Relaxed structures: Mn2CoNi

In Mn2CoNi, a fraction x of the Mn atoms was replaced by Fe. Every composition used one cell of 8 atoms with 4 of these sites, and the atoms and the lattice relaxed.

Mn2CoNi (started in I-4m2), spin-polarized, relaxed in HSE06 (doubtful):
{"group": "F222", "cell": {"a": 5.215, "b": 5.216, "c": 8.064}, "sites": [["Co", "4b", 0, 0, 0.5], ["Mn", "4a", 0, 0, 0], ["Mn", "4c", 0.25, 0.25, 0.25], ["Ni", "4d", 0.25, 0.25, 0.75]]}

Mn3FeCo2Ni2 (C222), spin-polarized, relaxed in r2SCAN (doubtful):
{"group": "C222", "cell": {"a": 4.912, "b": 8.015, "c": 4.911}, "sites": [["Co", "2b", 0, 0.5, 0], ["Co", "2d", 0, 0, 0.5], ["Fe", "2a", 0, 0, 0], ["Mn", "2c", 0, 0.5, 0.5], ["Mn", "4k", 0.25, 0.25, 0.2416], ["Ni", "4k", 0.25, 0.25, 0.7441]]}

MnFeCoNi (I-4m2), spin-polarized, relaxed in PBEsol (doubtful):
{"group": "I-4m2", "cell": {"a": 3.457, "c": 7.08}, "sites": [["Co", "2b", 0, 0, 0.5], ["Fe", "2a", 0, 0, 0], ["Mn", "2c", 0, 0.5, 0.25], ["Ni", "2d", 0, 0.5, 0.75]]}

MnFeCoNi (I-4m2), spin-polarized, relaxed in r2SCAN (doubtful):
{"group": "I-4m2", "cell": {"a": 3.457, "c": 7.94}, "sites": [["Co", "2b", 0, 0, 0.5], ["Fe", "2a", 0, 0, 0], ["Mn", "2c", 0, 0.5, 0.25], ["Ni", "2d", 0, 0.5, 0.75]]}

MnFeCoNi (started in I-4m2), spin-polarized, relaxed in HSE06 (doubtful):
{"group": "F222", "cell": {"a": 4.934, "b": 4.939, "c": 8.155}, "sites": [["Co", "4b", 0, 0, 0.5], ["Fe", "4a", 0, 0, 0], ["Mn", "4c", 0.25, 0.25, 0.25], ["Ni", "4d", 0.25, 0.25, 0.75]]}

MnFe3Co2Ni2 (C222), spin-polarized, relaxed in r2SCAN (doubtful):
{"group": "C222", "cell": {"a": 4.882, "b": 7.781, "c": 4.895}, "sites": [["Co", "4k", 0.25, 0.25, 0.2575], ["Fe", "2a", 0, 0, 0], ["Fe", "4k", 0.25, 0.25, 0.7589], ["Mn", "2c", 0, 0.5, 0.5], ["Ni", "2b", 0, 0.5, 0], ["Ni", "2d", 0, 0, 0.5]]}

Fe2CoNi (F222), spin-polarized, relaxed in PBEsol:
{"group": "F222", "cell": {"a": 4.905, "b": 4.907, "c": 7.202}, "sites": [["Co", "4b", 0, 0, 0.5], ["Fe", "4a", 0, 0, 0], ["Fe", "4d", 0.25, 0.25, 0.75], ["Ni", "4c", 0.25, 0.25, 0.25]]}

Fe2CoNi (F222), spin-polarized, relaxed in r2SCAN:
{"group": "F222", "cell": {"a": 4.909, "b": 4.912, "c": 7.493}, "sites": [["Co", "4b", 0, 0, 0.5], ["Fe", "4a", 0, 0, 0], ["Fe", "4d", 0.25, 0.25, 0.75], ["Ni", "4c", 0.25, 0.25, 0.25]]}
